Relaxed structures: Pb4CdS3Se2

A uniaxial stress strained Pb4CdS3Se2 along [001]. Positive strain is tensile. Indices refer to the conventional cell of the ordered crystal (I4/mmm). The atoms and the rest of the lattice relaxed, so that the only stress is the imposed one.

Pb4CdS3Se2 (I4/mmm), unstable to distortion according to a learned potential, relaxed in HSE06 (VASP):
{"group": "I4/mmm", "cell": {"a": 4.264, "c": 29.649}, "sites": [["Cd", "2a", 0, 0, 0], ["Pb", "4e", 0, 0, 0.2026], ["Pb", "4e", 0, 0, 0.4066], ["S", "2b", 0, 0, 0.5], ["S", "4e", 0, 0, 0.2968], ["Se", "4e", 0, 0, 0.0906]]}

Pb4CdS3Se2 (I4/mmm), -2.4% uniaxial strain along [001], relaxed in HSE06 (VASP):
{"group": "I4/mmm", "cell": {"a": 4.275, "c": 28.925}, "sites": [["Cd", "2a", 0, 0, 0], ["Pb", "4e", 0, 0, 0.2017], ["Pb", "4e", 0, 0, 0.4053], ["S", "2b", 0, 0, 0.5], ["S", "4e", 0, 0, 0.298], ["Se", "4e", 0, 0, 0.0918]]}

Pb4CdS3Se2 (I4/mmm), -2.4% uniaxial strain along [001], relaxed in PBEsol (VASP):
{"group": "I4/mmm", "cell": {"a": 4.226, "c": 28.479}, "sites": [["Cd", "2a", 0, 0, 0], ["Pb", "4e", 0, 0, 0.201], ["Pb", "4e", 0, 0, 0.404], ["S", "2b", 0, 0, 0.5], ["S", "4e", 0, 0, 0.2991], ["Se", "4e", 0, 0, 0.093]]}

Pb4CdS3Se2 (I4/mmm), -2.4% uniaxial strain along [001], relaxed in r2SCAN (VASP):
{"group": "I4/mmm", "cell": {"a": 4.28, "c": 28.901}, "sites": [["Cd", "2a", 0, 0, 0], ["Pb", "4e", 0, 0, 0.2013], ["Pb", "4e", 0, 0, 0.4048], ["S", "2b", 0, 0, 0.5], ["S", "4e", 0, 0, 0.2983], ["Se", "4e", 0, 0, 0.092]]}

Pb4CdS3Se2 (I4/mmm), -1.2% uniaxial strain along [001], relaxed in HSE06 (VASP):
{"group": "I4/mmm", "cell": {"a": 4.269, "c": 29.281}, "sites": [["Cd", "2a", 0, 0, 0], ["Pb", "4e", 0, 0, 0.2021], ["Pb", "4e", 0, 0, 0.4059], ["S", "2b", 0, 0, 0.5], ["S", "4e", 0, 0, 0.2975], ["Se", "4e", 0, 0, 0.0913]]}

Pb4CdS3Se2 (I4/mmm), -1.2% uniaxial strain along [001], relaxed in PBEsol (VASP):
{"group": "I4/mmm", "cell": {"a": 4.219, "c": 28.83}, "sites": [["Cd", "2a", 0, 0, 0], ["Pb", "4e", 0, 0, 0.2012], ["Pb", "4e", 0, 0, 0.4043], ["S", "2b", 0, 0, 0.5], ["S", "4e", 0, 0, 0.2989], ["Se", "4e", 0, 0, 0.0927]]}

Pb4CdS3Se2 (I4/mmm), -1.2% uniaxial strain along [001], relaxed in r2SCAN (VASP):
{"group": "I4/mmm", "cell": {"a": 4.273, "c": 29.256}, "sites": [["Cd", "2a", 0, 0, 0], ["Pb", "4e", 0, 0, 0.2017], ["Pb", "4e", 0, 0, 0.4053], ["S", "2b", 0, 0, 0.5], ["S", "4e", 0, 0, 0.2979], ["Se", "4e", 0, 0, 0.0916]]}

Pb4CdS3Se2 (I4/mmm), +1.2% uniaxial strain along [001], relaxed in HSE06 (VASP):
{"group": "I4/mmm", "cell": {"a": 4.261, "c": 29.992}, "sites": [["Cd", "2a", 0, 0, 0], ["Pb", "4e", 0, 0, 0.2031], ["Pb", "4e", 0, 0, 0.4075], ["S", "2b", 0, 0, 0.5], ["S", "4e", 0, 0, 0.296], ["Se", "4e", 0, 0, 0.0897]]}

Pb4CdS3Se2 (I4/mmm), +1.2% uniaxial strain along [001], relaxed in PBEsol (VASP):
{"group": "I4/mmm", "cell": {"a": 4.207, "c": 29.53}, "sites": [["Cd", "2a", 0, 0, 0], ["Pb", "4e", 0, 0, 0.2018], ["Pb", "4e", 0, 0, 0.4051], ["S", "2b", 0, 0, 0.5], ["S", "4e", 0, 0, 0.2982], ["Se", "4e", 0, 0, 0.0918]]}

Pb4CdS3Se2 (I4/mmm), +1.2% uniaxial strain along [001], relaxed in r2SCAN (VASP):
{"group": "I4/mmm", "cell": {"a": 4.264, "c": 29.967}, "sites": [["Cd", "2a", 0, 0, 0], ["Pb", "4e", 0, 0, 0.2026], ["Pb", "4e", 0, 0, 0.4067], ["S", "2b", 0, 0, 0.5], ["S", "4e", 0, 0, 0.2966], ["Se", "4e", 0, 0, 0.0902]]}

Pb4CdS3Se2 (I4/mmm), +2.4% uniaxial strain along [001], relaxed in HSE06 (VASP):
{"group": "I4/mmm", "cell": {"a": 4.26, "c": 30.348}, "sites": [["Cd", "2a", 0, 0, 0], ["Pb", "4e", 0, 0, 0.2037], ["Pb", "4e", 0, 0, 0.4087], ["S", "2b", 0, 0, 0.5], ["S", "4e", 0, 0, 0.2951], ["Se", "4e", 0, 0, 0.0886]]}

Pb4CdS3Se2 (I4/mmm), +2.4% uniaxial strain along [001], relaxed in PBEsol (VASP):
{"group": "I4/mmm", "cell": {"a": 4.203, "c": 29.88}, "sites": [["Cd", "2a", 0, 0, 0], ["Pb", "4e", 0, 0, 0.2023], ["Pb", "4e", 0, 0, 0.4059], ["S", "2b", 0, 0, 0.5], ["S", "4e", 0, 0, 0.2975], ["Se", "4e", 0, 0, 0.091]]}

Pb4CdS3Se2 (I4/mmm), +2.4% uniaxial strain along [001], relaxed in r2SCAN (VASP):
{"group": "I4/mmm", "cell": {"a": 4.261, "c": 30.322}, "sites": [["Cd", "2a", 0, 0, 0], ["Pb", "4e", 0, 0, 0.2031], ["Pb", "4e", 0, 0, 0.4077], ["S", "2b", 0, 0, 0.5], ["S", "4e", 0, 0, 0.2958], ["Se", "4e", 0, 0, 0.0893]]}

Pb4CdS3Se2 (I4/mmm), +2.4% uniaxial strain along [001], other dimensions held, relaxed in HSE06 (VASP):
{"group": "I4/mmm", "cell": {"a": 4.264, "c": 30.348}, "sites": [["Cd", "2a", 0, 0, 0], ["Pb", "4e", 0, 0, 0.2038], ["Pb", "4e", 0, 0, 0.4087], ["S", "2b", 0, 0, 0.5], ["S", "4e", 0, 0, 0.2951], ["Se", "4e", 0, 0, 0.0886]]}

Pb4CdS3Se2 (I4/mmm), +2.4% uniaxial strain along [001], other dimensions held, relaxed in PBEsol (VASP):
{"group": "I4/mmm", "cell": {"a": 4.212, "c": 29.88}, "sites": [["Cd", "2a", 0, 0, 0], ["Pb", "4e", 0, 0, 0.2023], ["Pb", "4e", 0, 0, 0.406], ["S", "2b", 0, 0, 0.5], ["S", "4e", 0, 0, 0.2975], ["Se", "4e", 0, 0, 0.0909]]}

Pb4CdS3Se2 (I4/mmm), +2.4% uniaxial strain along [001], other dimensions held, relaxed in r2SCAN (VASP):
{"group": "I4/mmm", "cell": {"a": 4.268, "c": 30.322}, "sites": [["Cd", "2a", 0, 0, 0], ["Pb", "4e", 0, 0, 0.2032], ["Pb", "4e", 0, 0, 0.4078], ["S", "2b", 0, 0, 0.5], ["S", "4e", 0, 0, 0.2958], ["Se", "4e", 0, 0, 0.0892]]}
